Relaxed structures: NbV5C4

In NbV5C4, every Nb atom was replaced by Ti, Mo or Ta. Each began in the structure of NbV5C4, and the atoms and the lattice relaxed within its symmetry.

TiV5C4 (P4/m), relaxed in PBEsol:
{"group": "P4/m", "cell": {"a": 5.64, "c": 2.906}, "sites": [["C", "4j", 0.1471, 0.3583, 0], ["Ti", "1a", 0, 0, 0], ["V", "1c", 0.5, 0.5, 0], ["V", "4k", 0.1592, 0.6544, 0.5]]}

TiV5C4 (P4/m), relaxed in HSE06:
{"group": "P4/m", "cell": {"a": 5.632, "c": 2.915}, "sites": [["C", "4j", 0.1478, 0.3552, 0], ["Ti", "1a", 0, 0, 0], ["V", "1c", 0.5, 0.5, 0], ["V", "4k", 0.158, 0.6515, 0.5]]}

V5MoC4 (P4/m), relaxed in PBEsol:
{"group": "P4/m", "cell": {"a": 5.678, "c": 2.911}, "sites": [["C", "4j", 0.1533, 0.3561, 0], ["Mo", "1a", 0, 0, 0], ["V", "1c", 0.5, 0.5, 0], ["V", "4k", 0.1579, 0.6484, 0.5]]}

V5MoC4 (P4/m), relaxed in HSE06:
{"group": "P4/m", "cell": {"a": 5.67, "c": 2.914}, "sites": [["C", "4j", 0.1551, 0.3547, 0], ["Mo", "1a", 0, 0, 0], ["V", "1c", 0.5, 0.5, 0], ["V", "4k", 0.1558, 0.6463, 0.5]]}

TaV5C4 (P4/m), relaxed in PBEsol:
{"group": "P4/m", "cell": {"a": 5.736, "c": 2.917}, "sites": [["C", "4j", 0.1539, 0.3583, 0], ["Ta", "1a", 0, 0, 0], ["V", "1c", 0.5, 0.5, 0], ["V", "4k", 0.1582, 0.6456, 0.5]]}

TaV5C4 (P4/m), relaxed in HSE06:
{"group": "P4/m", "cell": {"a": 5.73, "c": 2.927}, "sites": [["C", "4j", 0.1547, 0.3567, 0], ["Ta", "1a", 0, 0, 0], ["V", "1c", 0.5, 0.5, 0], ["V", "4k", 0.156, 0.6428, 0.5]]}
